Relaxed structures: W2MoReSe8

In W2MoReSe8, one Se atom in 16 (site 1 of 4) was replaced by P, Cl or As. All runs used one cell of 24 atoms, in which the atoms and the lattice relaxed.

W2MoReSe8 (Pmm2), relaxed in r2SCAN+D3(BJ) (VASP):
{"group": "Pmm2", "cell": {"a": 3.283, "b": 13.049, "c": 5.728}, "sites": [["Mo", "1c", 0.5, 0, 0.3094], ["Re", "1a", 0, 0, 0.8586], ["Se", "2g", 0, 0.1331, 0.1682], ["Se", "2g", 0, 0.372, 0.8328], ["Se", "2h", 0.5, 0.1206, 0.666], ["Se", "2h", 0.5, 0.3723, 0.3333], ["W", "1b", 0, 0.5, 0.1655], ["W", "1d", 0.5, 0.5, 0.6662]]}

W2MoReSe8 (Pmm2), relaxed in rev-vdW-DF2 (VASP):
{"group": "Pmm2", "cell": {"a": 3.278, "b": 13.104, "c": 5.722}, "sites": [["Mo", "1c", 0.5, 0, 0.3082], ["Re", "1a", 0, 0, 0.8602], ["Se", "2g", 0, 0.1354, 0.1686], ["Se", "2g", 0, 0.3706, 0.8328], ["Se", "2h", 0.5, 0.1219, 0.6652], ["Se", "2h", 0.5, 0.371, 0.3334], ["W", "1b", 0, 0.5, 0.1653], ["W", "1d", 0.5, 0.5, 0.6663]]}

P substituting for Se (site 1 of 4) in W2MoReSe8 (Pmm2), 1 in 16, relaxed in r2SCAN+D3(BJ) (VASP):
24
Lattice="-6.6179 0 0 3.309 0.0088 5.6852 0 12.7708 0.02" pbc="T T T"
Se -3.301 4.778 0.961
Se -0.008 4.778 0.961
Se -3.313 8.085 0.951
Se 0.004 8.085 0.951
Re -3.481 12.738 1.018
Re 0.172 12.738 1.018
Se -1.654 1.538 1.818
Se -1.654 11.174 1.842
Se -4.963 1.739 1.917
W -4.963 6.436 1.931
W -1.654 6.437 1.904
Se -4.963 10.969 1.959
Mo 1.654 12.75 3.731
Se 1.654 4.744 3.804
Se -1.654 4.777 3.794
P 1.654 7.969 3.796
Se -1.654 8.097 3.801
Mo -1.654 12.744 3.828
W -3.334 6.443 4.726
W 0.025 6.443 4.726
Se -3.315 1.612 4.757
Se 0.006 1.612 4.757
Se -3.323 11.106 4.776
Se 0.014 11.106 4.776

P substituting for Se (site 1 of 4) in W2MoReSe8 (Pmm2), 1 in 16, relaxed in rev-vdW-DF2 (VASP):
24
Lattice="-6.6012 0 0 3.3006 0.0098 5.6862 0 12.8057 0.0222" pbc="T T T"
Se -3.303 8.126 0.95
Se 0.003 8.126 0.95
Se -3.293 4.772 0.959
Se -0.008 4.772 0.959
Re -3.474 12.773 1.026
Re 0.173 12.773 1.026
Se -1.65 1.567 1.831
Se -4.951 1.781 1.913
W -4.951 6.456 1.929
W -1.65 6.454 1.906
Se -1.65 11.179 1.858
Se -4.951 10.959 1.96
Mo 1.65 12.784 3.717
Se 1.65 4.742 3.804
Se -1.65 4.769 3.795
P 1.65 8.019 3.795
Se -1.65 8.142 3.8
Mo -1.65 12.779 3.836
W -3.323 6.463 4.727
W 0.023 6.463 4.727
Se -3.31 1.635 4.758
Se 0.01 1.635 4.758
Se -3.318 11.115 4.78
Se 0.018 11.115 4.78

Cl substituting for Se (site 1 of 4) in W2MoReSe8 (Pmm2), 1 in 16, relaxed in r2SCAN+D3(BJ) (VASP):
24
Lattice="-6.5173 0 0 3.2586 -0.0065 5.71 0 13.0274 -0.015" pbc="T T T"
Re -3.256 13.018 0.748
Re -0.002 13.018 0.748
Se -3.268 4.836 0.946
Se 0.009 4.836 0.946
Se -3.254 8.219 0.96
Se -0.005 8.219 0.96
Se -4.888 1.556 1.904
Se -1.629 1.555 1.909
W -4.888 6.521 1.877
W -1.629 6.524 1.906
Se -4.888 11.451 1.888
Se -1.629 11.45 1.89
Se -1.629 4.841 3.82
Se 1.629 4.862 3.802
Cl 1.629 8.126 3.812
Se -1.629 8.206 3.805
Mo 1.629 13.017 3.948
Mo -1.629 13.013 3.95
Se -3.259 1.758 4.742
Se 0 1.758 4.742
Se -3.262 11.242 4.721
Se 0.004 11.242 4.721
W -3.241 6.519 4.782
W -0.017 6.519 4.782

Cl substituting for Se (site 1 of 4) in W2MoReSe8 (Pmm2), 1 in 16, relaxed in rev-vdW-DF2 (VASP):
24
Lattice="-6.5122 0 0 3.2561 -0.0075 5.6963 0 13.0814 -0.0171" pbc="T T T"
Re -3.253 13.073 0.747
Re -0.003 13.073 0.747
Se -3.266 4.838 0.943
Se 0.01 4.838 0.943
Se -3.252 8.273 0.956
Se -0.004 8.273 0.956
Se -4.884 1.585 1.902
Se -1.628 1.586 1.907
W -4.884 6.549 1.883
W -1.628 6.55 1.899
Se -4.884 11.478 1.883
Se -1.628 11.475 1.885
Se -1.628 4.845 3.811
Se 1.628 4.848 3.791
Cl 1.628 8.169 3.8
Se -1.628 8.258 3.797
Mo -1.628 13.067 3.935
Mo 1.628 13.072 3.934
Se -3.256 1.787 4.729
Se 0 1.787 4.729
Se -3.26 11.267 4.705
Se 0.004 11.267 4.705
W -3.251 6.545 4.763
W -0.005 6.545 4.763

As substituting for Se (site 1 of 4) in W2MoReSe8 (Pmm2), 1 in 16, relaxed in r2SCAN+D3(BJ) (VASP):
24
Lattice="-6.6356 0 0 3.3178 -0.0008 5.721 0 12.7288 -0.0016" pbc="T T T"
Re -3.327 12.711 0.884
Re 0.009 12.711 0.884
Se -3.311 4.727 0.963
Se -0.007 4.727 0.963
Se -3.321 8.034 0.957
Se 0.003 8.034 0.957
Se -4.977 1.581 1.894
Se -1.659 1.572 1.889
W -4.977 6.383 1.921
W -1.659 6.384 1.909
Se -4.977 11.102 1.895
Se -1.659 11.118 1.887
Se -1.659 4.728 3.81
Se 1.659 4.724 3.817
Se -1.659 8.032 3.822
As 1.659 8.068 3.818
Mo -1.659 12.71 3.881
Mo 1.659 12.711 3.877
Se -3.317 1.661 4.77
Se 0 1.661 4.77
W -3.328 6.383 4.766
W 0.011 6.383 4.766
Se -3.323 11.024 4.765
Se 0.005 11.024 4.765

As substituting for Se (site 1 of 4) in W2MoReSe8 (Pmm2), 1 in 16, relaxed in rev-vdW-DF2 (VASP):
24
Lattice="-6.6105 0 0 3.3052 -0.0004 5.7183 0 12.7679 -0.0007" pbc="T T T"
Re -3.308 12.75 0.871
Re 0.003 12.75 0.871
Se -3.3 4.72 0.96
Se -0.005 4.72 0.96
Se -3.308 8.081 0.956
Se 0.003 8.081 0.956
Se -4.958 1.606 1.9
Se -1.653 1.603 1.899
W -4.958 6.404 1.919
W -1.653 6.403 1.907
Se -4.958 11.111 1.901
Se -1.653 11.126 1.898
Se -1.653 4.722 3.809
Se 1.653 4.72 3.814
Se -1.653 8.078 3.819
As 1.653 8.126 3.815
Mo -1.653 12.749 3.892
Mo 1.653 12.748 3.889
Se -3.306 1.699 4.763
Se 0.001 1.699 4.763
W -3.316 6.404 4.764
W 0.011 6.404 4.764
Se -3.312 11.021 4.76
Se 0.006 11.021 4.76
